Relaxed structures: MgSn3O4

In MgSn3O4, every Mg atom was replaced by Cu, Zn or Cd. Each began in the structure of MgSn3O4, and the atoms and the lattice relaxed within its symmetry.

MgSn3O4 (Pmm2), relaxed in r2SCAN+rVV10 (our DFT code):
{"group": "Pmm2", "cell": {"a": 3.771, "b": 7.604, "c": 4.76}, "sites": [["Mg", "1b", 0, 0.5, 0.1382], ["O", "1c", 0.5, 0, 0.0073], ["O", "1d", 0.5, 0.5, 0.014], ["O", "2g", 0, 0.2461, 0.0146], ["Sn", "1a", 0, 0, 0.2529], ["Sn", "2h", 0.5, 0.2504, 0.7792]]}

MgSn3O4 (Pmm2), relaxed in rVV10 (our DFT code):
{"group": "Pmm2", "cell": {"a": 3.859, "b": 7.832, "c": 4.895}, "sites": [["Mg", "1b", 0, 0.5, 0.1174], ["O", "1c", 0.5, 0, 0.0136], ["O", "1d", 0.5, 0.5, 0.0082], ["O", "2g", 0, 0.248, 0.0197], ["Sn", "1a", 0, 0, 0.2558], ["Sn", "2h", 0.5, 0.247, 0.7828]]}

MgSn3O4 (Pmm2), relaxed in LDA (CP2K):
{"group": "Pmm2", "cell": {"a": 3.753, "b": 7.601, "c": 4.678}, "sites": [["Mg", "1b", 0, 0.5, 0.1421], ["O", "1c", 0.5, 0, 0.0109], ["O", "1d", 0.5, 0.5, 0.0048], ["O", "2g", 0, 0.2455, 0.016], ["Sn", "1a", 0, 0, 0.2591], ["Sn", "2h", 0.5, 0.2476, 0.7756]]}

CuSn3O4 (Pmm2), relaxed in r2SCAN+rVV10 (our DFT code):
{"group": "Pmm2", "cell": {"a": 3.885, "b": 7.345, "c": 4.709}, "sites": [["Cu", "1b", 0, 0.5, 0.0901], ["O", "1c", 0.5, 0, 0.0338], ["O", "1d", 0.5, 0.5, 0.0343], ["O", "2g", 0, 0.245, 0.0077], ["Sn", "1a", 0, 0, 0.2698], ["Sn", "2h", 0.5, 0.2469, 0.7783]]}

CuSn3O4 (Pmm2), relaxed in rVV10 (our DFT code):
{"group": "Pmm2", "cell": {"a": 3.979, "b": 7.526, "c": 4.833}, "sites": [["Cu", "1b", 0, 0.5, 0.0885], ["O", "1c", 0.5, 0, 0.0342], ["O", "1d", 0.5, 0.5, 0.0332], ["O", "2g", 0, 0.248, 0.0087], ["Sn", "1a", 0, 0, 0.2684], ["Sn", "2h", 0.5, 0.2469, 0.7792]]}

CuSn3O4 (Pmm2), relaxed in LDA (CP2K):
{"group": "Pmm2", "cell": {"a": 3.869, "b": 7.315, "c": 4.647}, "sites": [["Cu", "1b", 0, 0.5, 0.0915], ["O", "1c", 0.5, 0, 0.0379], ["O", "1d", 0.5, 0.5, 0.0304], ["O", "2g", 0, 0.2453, 0.0074], ["Sn", "1a", 0, 0, 0.2755], ["Sn", "2h", 0.5, 0.2448, 0.775]]}

ZnSn3O4 (Pmm2), relaxed in r2SCAN+rVV10 (our DFT code):
{"group": "Pmm2", "cell": {"a": 3.774, "b": 7.614, "c": 4.711}, "sites": [["O", "1c", 0.5, 0, 0.0085], ["O", "1d", 0.5, 0.5, 0.0186], ["O", "2g", 0, 0.2457, 0.0131], ["Sn", "1a", 0, 0, 0.2569], ["Sn", "2h", 0.5, 0.2495, 0.7751], ["Zn", "1b", 0, 0.5, 0.1398]]}

ZnSn3O4 (Pmm2), relaxed in LDA (CP2K):
{"group": "Pmm2", "cell": {"a": 3.751, "b": 7.626, "c": 4.653}, "sites": [["O", "1c", 0.5, 0, 0.0159], ["O", "1d", 0.5, 0.5, 0.004], ["O", "2g", 0, 0.2466, 0.0179], ["Sn", "1a", 0, 0, 0.2669], ["Sn", "2h", 0.5, 0.2451, 0.7729], ["Zn", "1b", 0, 0.5, 0.1315]]}

CdSn3O4 (Pmm2), relaxed in r2SCAN+rVV10 (our DFT code) (doubtful):
{"group": "Pmm2", "cell": {"a": 3.748, "b": 7.674, "c": 4.65}, "sites": [["Cd", "1b", 0, 0.5, 0.253], ["O", "1c", 0.5, 0, 0.9824], ["O", "1d", 0.5, 0.5, 0.004], ["O", "2g", 0, 0.2401, 0.9962], ["Sn", "1a", 0, 0, 0.2345], ["Sn", "2h", 0.5, 0.2583, 0.7669]]}

CdSn3O4 (Pmm2), relaxed in rVV10 (our DFT code):
{"group": "Pmm2", "cell": {"a": 3.934, "b": 7.79, "c": 4.766}, "sites": [["Cd", "1b", 0, 0.5, 0.2303], ["O", "1c", 0.5, 0, 0.9951], ["O", "1d", 0.5, 0.5, 0.014], ["O", "2g", 0, 0.2394, 0.9922], ["Sn", "1a", 0, 0, 0.2372], ["Sn", "2h", 0.5, 0.2546, 0.7695]]}

CdSn3O4 (Pmm2), relaxed in LDA (CP2K):
{"group": "Pmm2", "cell": {"a": 3.771, "b": 7.563, "c": 4.583}, "sites": [["Cd", "1b", 0, 0.5, 0.2563], ["O", "1c", 0.5, 0, 0.9896], ["O", "1d", 0.5, 0.5, 0.006], ["O", "2g", 0, 0.2394, 0.9923], ["Sn", "1a", 0, 0, 0.2376], ["Sn", "2h", 0.5, 0.2576, 0.763]]}

CdSn3O4 (Pmm2), held on the lattice of MgSn3O4, relaxed in r2SCAN+rVV10 (our DFT code):
{"group": "Pmm2", "cell": {"a": 3.771, "b": 7.605, "c": 4.759}, "sites": [["Cd", "1b", 0, 0.5, 0.2485], ["O", "1c", 0.5, 0, 0.9843], ["O", "1d", 0.5, 0.5, 0.0096], ["O", "2g", 0, 0.2401, 0.9929], ["Sn", "1a", 0, 0, 0.2297], ["Sn", "2h", 0.5, 0.2588, 0.7711]]}

CdSn3O4 (Pmm2), held on the lattice of MgSn3O4, relaxed in rVV10 (our DFT code):
{"group": "Pmm2", "cell": {"a": 3.858, "b": 7.832, "c": 4.895}, "sites": [["Cd", "1b", 0, 0.5, 0.2309], ["O", "1c", 0.5, 0, 0.9887], ["O", "1d", 0.5, 0.5, 0.0078], ["O", "2g", 0, 0.2401, 0.9974], ["Sn", "1a", 0, 0, 0.2321], ["Sn", "2h", 0.5, 0.2559, 0.7728]]}

CdSn3O4 (Pmm2), held on the lattice of MgSn3O4, relaxed in LDA (CP2K):
{"group": "Pmm2", "cell": {"a": 3.751, "b": 7.618, "c": 4.685}, "sites": [["Cd", "1b", 0, 0.5, 0.2508], ["O", "1c", 0.5, 0, 0.9867], ["O", "1d", 0.5, 0.5, 0.0039], ["O", "2g", 0, 0.2397, 0.9953], ["Sn", "1a", 0, 0, 0.233], ["Sn", "2h", 0.5, 0.258, 0.7675]]}
